Relaxed structures: InSe

The crystal structure of InSe was changed from P63/mmc to R3m, zinc blende or wurtzite. The composition was held, and the atoms and the lattice relaxed within each structure's symmetry.

InSe (P63/mmc), started as wurtzite, unstable to distortion according to a learned potential, relaxed in PBE+D3(BJ):
{"group": "P6_3/mmc", "cell": {"a": 4.945, "c": 5.748}, "sites": [["In", "2d", "1/3", "2/3", 0.75], ["Se", "2c", "1/3", "2/3", 0.25]]}
